Relaxed structures: ScNbO4

In ScNbO4, every O atom was replaced by S or Se. Each began in the structure of ScNbO4, and the atoms and the lattice relaxed within its symmetry.

ScNbS4 (P2/c), relaxed in PBEsol:
{"group": "P2/c", "cell": {"a": 5.56, "b": 7.157, "c": 6.153, "beta": 91.27}, "sites": [["Nb", "2f", 0.5, 0.3774, 0.25], ["S", "4g", 0.2511, 0.3864, 0.5697], ["S", "4g", 0.2531, 0.1303, 0.0902], ["Sc", "2e", 0, 0.1215, 0.75]]}

ScNbSe4 (P2/c), relaxed in PBEsol:
{"group": "P2/c", "cell": {"a": 5.751, "b": 7.542, "c": 6.373, "beta": 90.83}, "sites": [["Nb", "2f", 0.5, 0.3901, 0.25], ["Sc", "2e", 0, 0.1103, 0.75], ["Se", "4g", 0.2354, 0.3872, 0.5688], ["Se", "4g", 0.265, 0.13, 0.0838]]}
